Ir2ZnSi (P4/mmm)

This crystal was modelled from Ir2ZnAl (P4/mmm) by replacing Al by Si.

How was it computed?
The geometry is from r2SCAN (our DFT code, 500 eV cutoff) under symmetry constraints. Values from the hybrid HSE06 (our DFT code) follow a separate relaxation.

Computing times, on virtual CPUs of a shared Intel Xeon server
Method | k-points | One run
r2SCAN (our DFT code) | 12×12×6 | 42 s on 1 CPU
r2SCAN-L (VASP) | 12×12×6 | not given
r2SCAN+SOC (our DFT code) | 12×12×6 | 1.7 min on 1 CPU
HSE06 (our DFT code) | 10×10×5 | 70 s on 2 CPUs
HISS+SOC (our DFT code) | 10×10×5 | 2.1 min on 8 CPUs
One run is the wall time to compute the 4-atom cell from scratch, at fixed geometry with those k-points, plus any analysis of its bands, orbitals and charges, which differs between methods.

The plasma energy is the unscreened one, from the bands' slopes on the Fermi surface, which was sampled on a fine grid of its own, and not on the k-mesh. It is not the plasmon's energy, which is shifted by transitions between bands. Among metals that have been measured, Drude fits to optical data mostly come within 10% of such values for simple and noble metals. They are up to about 40% lower for transition metals and their compounds, and lower still for strongly correlated ones. The mean over directions is a root mean square. Spin-orbit coupling can matter with Ir: in tests on metals with 5d elements, it lowered the plasma energy by 5% typically and 17% at most. The product ρλ of resistivity and mean free path follows from the Fermi surface alone, which was sampled on a fine grid of its own, and not on the k-mesh. It assumes one mean free path λ for all electrons, and gives neither ρ nor λ by itself. The smaller it is, the less resistivity a thin film's or wire's surfaces add. As a guide to real films it is rough: among metals that have been measured, fits to resistivity against thickness match it for some, and are larger for most, at times tenfold. The mean over directions is a harmonic one, and can be far from the value in any one direction: here the values in the basal plane and along c differ by a factor of up to 1.8. Spin-orbit coupling can matter with Ir: in tests on W and Pt, it raised ρλ by 10 to 25%. HSE06 tends to make a metal's bands too wide and its moments too large, so a GGA is often nearer to measurement.

What does the calculation predict?
Formation energy (eV/atom): r2SCAN gives −0.490, HSE06 gives −0.609
Volume per atom (Å³): r2SCAN gives 13.34, HSE06 gives 13.31
Drude plasma energy (mean over directions), in eV: r2SCAN gives 6.01
Resistivity times mean free path, ρλ (mean over directions), in 10⁻¹⁶ Ω m²: r2SCAN gives 11.7

It has no band gap in r2SCAN, and the states at the Fermi level are mainly Ir d. It has none in HSE06 or HISS+SOC either.

What is known of its stability?
At 0 K, PBEsol in our DFT code finds an imaginary vibration in a supercell of 128 atoms, which may only come from too few k-points, though PBEsol in the program VASP finds no imaginary vibration at the zone centre.

Where are the atoms?
The crystal is tetragonal (P4/mmm). Its primitive cell in fractional coordinates:
a, b, c = 2.868, 2.868, 6.487 Å; α, β, γ = 90°, 90°, 90°
Si 0.5 0.5 0.5
Zn 0.5 0.5 0
Ir 0 0 0.2787
Ir 0 0 0.7213